Computed properties of In2H2IBr3 (P3m1)

In2H2IBr3 was modelled from Sc2H2ClBr3 (P3m1) by replacing Cl by I, then replacing Sc by In.

r2SCAN+D3(BJ): meta-GGA DFT (our DFT code), gave the structure
rVV10: plane-wave DFT (our DFT code), relaxed for itself

Computing times, on virtual CPUs of a shared AMD EPYC server
Method | k-points | One run
r2SCAN+D3(BJ) (our DFT code) | 12×12×3 | 70 s on 1 CPU
r2SCAN+D3(BJ) (GPAW) | 12×12×3 | not given
rVV10 (our DFT code) | 12×12×3 | 66 s on 1 CPU
MS2 (GPAW) | 12×12×3 | not given
HSE06+D3(BJ) (VASP) | 7×7×2 | not given
One run is the wall time to compute the 8-atom cell from scratch, at fixed geometry with those k-points, plus any analysis of its bands, orbitals and charges, which differs between methods.

A machine-learned potential finds that this structure, once disturbed, distorts and gains at least 205 meV per atom. The formation energy's elemental references include the Br2 molecule and the I2 molecule. The density of states is a broadened average over interpolated bands, and can be 20% or more from the value at the Fermi level itself.

Property | Method and value
Formation energy (eV/atom) | r2SCAN+D3(BJ) gives −0.375, rVV10 gives −0.325
Volume per atom (Å³) | r2SCAN+D3(BJ) gives 22.07, rVV10 gives 23.04
Density of states at E_F (states/eV per atom) | r2SCAN+D3(BJ) gives 0.16, rVV10 gives 0.34

It has no band gap in r2SCAN+D3(BJ), and the states at the Fermi level are mainly I p and In s.

At 0 K, rVV10 finds it unstable, with imaginary vibration at the zone centre (down to 418i cm⁻¹).

data_In2H2IBr3
_symmetry_space_group_name_H-M 'P3m1'
_symmetry_Int_Tables_number 156
_cell_length_a 3.709
_cell_length_b 3.709
_cell_length_c 14.822
_cell_angle_alpha 90
_cell_angle_beta 90
_cell_angle_gamma 120
loop_
_atom_site_label
_atom_site_fract_x
_atom_site_fract_y
_atom_site_fract_z
H1 0.3333 0.6667 0.5058
H2 0.6667 0.3333 0.9946
I1 0.6667 0.3333 0.3562
In1 0 0 0.9939
In2 0 0 0.5125
Br1 0.3333 0.6667 0.1274
Br2 0.3333 0.6667 0.8615
Br3 0.6667 0.3333 0.6442